Cubic BaPbHfNbO6 from first principles

This crystal was built from Ba2HfNbO6 (Fm-3m) by replacing 50% of the Ba by Pb in an ordered pattern.

Method
VASP relaxed the cell in PBEsol, with PBE PAW potentials (O, Nb_sv, Ba_sv_GW, Hf_pv, Pb_d), a 520 eV cutoff, Gaussian smearing of 0.1 eV. A copy was also relaxed with the machine-learned potential MACE-MPA-0.

Computing times, on virtual CPUs of a shared Intel Xeon server
Method | k-points | One run
PBEsol (VASP) | 7×7×7 | not given
r2SCAN (VASP) | 7×7×7 | not given
HSE06 (VASP) | 6×6×6 | not given
HSE03 (VASP) | 6×6×6 | not given
MACE-MPA-0 | n/a | under 1 s on 1 CPU
PBEsol+DMFT (w2dynamics) | 12×12×12 | 13 min on 8 CPUs
One run is the wall time to compute the 10-atom cell from scratch, at fixed geometry with those k-points, plus any analysis of its bands, orbitals and charges, which differs between methods. HSE06 (VASP) takes its exact exchange from every second k-point along each axis. HSE03 (VASP) takes its exact exchange from every second k-point along each axis. DMFT's k-points and times are for primitive cells, which can have fewer atoms, and one run covers its bands and all the iterations of its loop.

The density of states is a broadened average over interpolated bands, and can be 20% or more from the value at the Fermi level itself.

Properties
Property | PBEsol | MACE-MPA-0
Formation energy (eV/atom) | −2.791 | −2.787
Volume per atom (Å³) | 13.69 | 14.49
Density of states within 0.4 eV of E_F (states/eV per atom) | 0.31 | n/a

It has no band gap in PBEsol. It has none in HSE06 or HSE03 either. Dynamical mean-field theory (PBEsol+DMFT in w2dynamics; U = 3.1 eV and J = 0.48 eV on Nb d; a static U of 8 eV on O p) describes the paramagnet at 600 K. Such results depend on U and J, and some true Mott insulators stay metals. The paramagnet is a Fermi liquid. It has a mass enhancement of 1.4 and no large unscreened d moment.

Stability
At 0 K, PBEsol finds it unstable, with imaginary vibration at the zone centre (down to 35i cm⁻¹).

Structure
data_BaPbHfNbO6
_symmetry_space_group_name_H-M 'F-43m'
_symmetry_Int_Tables_number 216
_cell_length_a 8.181
_cell_length_b 8.181
_cell_length_c 8.181
_cell_angle_alpha 90
_cell_angle_beta 90
_cell_angle_gamma 90
loop_
_atom_site_label
_atom_site_fract_x
_atom_site_fract_y
_atom_site_fract_z
O1 0 0 0.2535
Nb1 0 0 0.5
Pb1 0.25 0.25 0.75
Ba1 0.25 0.25 0.25
Hf1 0 0 0